Relaxed structures: ZrTaSnS6

In ZrTaSnS6, every Ta atom was replaced by Nb, Mo or W. Each began in the structure of ZrTaSnS6, and the atoms and the lattice relaxed within its symmetry.

ZrNbSnS6 (Cm), relaxed in rev-vdW-DF2 (VASP):
{"group": "Cm", "cell": {"a": 13.172, "b": 3.557, "c": 8.56, "beta": 103.42}, "sites": [["Nb", "2a", 0.1737, 0.5, 0.3439], ["S", "2a", 0.0246, 0.5, 0.7898], ["S", "2a", 0.1315, 0, 0.5223], ["S", "2a", 0.2007, 0, 0.1519], ["S", "2a", 0.2988, 0.5, 0.8611], ["S", "2a", 0.3605, 0.5, 0.4623], ["S", "2a", 0.4826, 0, 0.2081], ["Sn", "2a", 0.0013, 0, 0.9968], ["Zr", "2a", 0.3263, 0, 0.6639]]}

ZrMoSnS6 (Cm), unstable to distortion according to a learned potential, relaxed in rev-vdW-DF2 (VASP):
{"group": "Cm", "cell": {"a": 13.013, "b": 3.507, "c": 8.522, "beta": 103.8}, "sites": [["Mo", "2a", 0.1686, 0.5, 0.3525], ["S", "2a", 0.027, 0.5, 0.7824], ["S", "2a", 0.1261, 0, 0.5242], ["S", "2a", 0.2014, 0, 0.1626], ["S", "2a", 0.3009, 0.5, 0.8631], ["S", "2a", 0.3595, 0.5, 0.4582], ["S", "2a", 0.4863, 0, 0.209], ["Sn", "2a", 0.0065, 0, 0.9908], ["Zr", "2a", 0.3235, 0, 0.6571]]}

ZrWSnS6 (Cm), unstable to distortion according to a learned potential, relaxed in rev-vdW-DF2 (VASP):
{"group": "Cm", "cell": {"a": 13.039, "b": 3.509, "c": 8.611, "beta": 103.73}, "sites": [["S", "2a", 0.0273, 0.5, 0.7814], ["S", "2a", 0.1278, 0, 0.5255], ["S", "2a", 0.2014, 0, 0.1662], ["S", "2a", 0.3007, 0.5, 0.8607], ["S", "2a", 0.3571, 0.5, 0.4581], ["S", "2a", 0.488, 0, 0.212], ["Sn", "2a", 0.0063, 0, 0.9874], ["W", "2a", 0.166, 0.5, 0.3501], ["Zr", "2a", 0.3253, 0, 0.6586]]}
